Relaxed structures: Pt3Ge

Films of Pt3Ge with (010) faces were cut to different thicknesses. Each has the bulk's composition, and bare surfaces. The in-plane lattice was held at the bulk's, and all atoms relaxed.

Pt3Ge (C2/m), relaxed in PBEsol (GPAW):
{"group": "C2/m", "cell": {"a": 7.828, "b": 7.819, "c": 5.482, "beta": 134.02}, "sites": [["Ge", "4i", 0.2311, 0.5, 0.5018], ["Pt", "4g", 0, 0.1987, 0], ["Pt", "4h", 0, 0.2646, 0.5], ["Pt", "4i", 0.219, 0.5, 0.0428]]}
